Trigonal Pb2Hg4S3Te3 from first principles

This crystal was built from Cd2Hg4S3Te3 (P3m1; itself made from HgTe by substitution) by replacing Cd by Pb.

Structure relaxed by PBEsol in the program VASP. Relaxed separately: the machine-learned potential PET-MAD-S 1.6.

Computing times, on virtual CPUs of a shared server
Method | k-points | One run
PBEsol (VASP) | 7×7×1 | 3.4 min on 1 CPU
r2SCAN (VASP) | 7×7×1 | 21 min on 1 CPU
PET-MAD-S 1.6 | n/a | under 1 s on 1 CPU
One run is the wall time to compute the 12-atom cell from scratch, at fixed geometry with those k-points, plus any analysis of its bands, orbitals and charges, which differs between methods.

A machine-learned potential finds that this structure, once disturbed, distorts and gains at least 34 meV per atom. The formation energy's elemental references include the S8 molecule.

The crystal is trigonal (P3m1). Its primitive cell in extended XYZ format, in Å:
12
Lattice="2.2451 -3.8887 0 -4.4902 0 0 0 0 -22.7823" pbc="T T T"
S 0 -2.592 -12.26
S 0 0 -9.071
S -2.245 -1.296 -5.106
Pb -2.245 -1.296 -8.016
Pb 0 -2.592 -4.006
Te 0 0 -19.679
Te -2.245 -1.296 -15.844
Te 0 -2.592 -0.76
Hg 0 0 -22.488
Hg -2.245 -1.296 -18.655
Hg 0 -2.592 -14.829
Hg 0 0 -11.677

At 0 K, PET-MAD-S 1.6 finds it unstable, with imaginary vibration at the zone centre (down to 32i cm⁻¹).

Property | PBEsol | PET-MAD-S 1.6
Formation energy (eV/atom) | −0.169 | −0.269
Volume per atom (Å³) | 33.15 | 33.97

It has no band gap in PBEsol.